Crystal record: CdHg3Zn2Se6 (P1)

This crystal was built from Cd2ZnSe3 (Imm2) by replacing 75% of the Cd by Hg in an ordered pattern.

Method
The geometry is from r2SCAN (our DFT code, 500 eV cutoff). Single-point runs followed with the hybrid HSE06 (VASP). Values from PBEsol (our DFT code) follow a separate relaxation.

Computing times, on virtual CPUs of a shared AMD EPYC server
Method | k-points | One run
r2SCAN (our DFT code) | 5×5×4 | 3.2 min on 2 CPUs
PBEsol (our DFT code) | 5×5×4 | 4.4 min on 1 CPU
mBJ (VASP) | 5×5×4 | not given
CAM-B3LYP (VASP) | 3×3×2 | not given
HSE06 (VASP) | 3×3×2 | not given
One run is the wall time to compute the 12-atom cell from scratch, at fixed geometry with those k-points, plus any analysis of its bands, orbitals and charges, which differs between methods.

Spin-orbit coupling is left out of the properties listed below, though the crystal holds Hg.

Structure
data_CdHg3Zn2Se6
_symmetry_space_group_name_H-M 'P1'
_symmetry_Int_Tables_number 1
_cell_length_a 7.341
_cell_length_b 7.343
_cell_length_c 7.362
_cell_angle_alpha 99.95
_cell_angle_beta 99.92
_cell_angle_gamma 119.82
loop_
_atom_site_label
_atom_site_fract_x
_atom_site_fract_y
_atom_site_fract_z
Zn1 0.9994 0.9998 0.9987
Zn2 0.501 0.501 0.5007
Se1 0.359 0.3598 0.1405
Se2 0.8624 0.8592 0.6394
Se3 0.2266 0.5441 0.6152
Se4 0.7261 0.0426 0.1153
Se5 0.5403 0.2243 0.6144
Se6 0.0422 0.7277 0.1181
Cd1 0.1636 0.8369 0.5001
Hg1 0.6615 0.3377 0.9997
Hg2 0.3362 0.6619 0.0009
Hg3 0.8378 0.1614 0.5008

Properties
Property | r2SCAN | HSE06 | PBEsol
Band gap (eV) | 0.26 | 0.78 | 0.00
Formation energy (eV/atom) | −0.526 | n/a | −0.412
Volume per atom (Å³) | 26.94 | n/a | 26.36
Bulk modulus (GPa) | n/a | n/a | 55
Shear modulus (GPa) | n/a | n/a | 18

The r2SCAN gap is so narrow that the bands may be crossed or inverted. CAM-B3LYP typically makes a semiconductor's gap 2.5 eV too wide. The hybrid CAM-B3LYP in the program VASP disagrees on the band gap, giving 3.08 eV.

Stability
At 0 K, r2SCAN finds no imaginary vibration at the zone centre.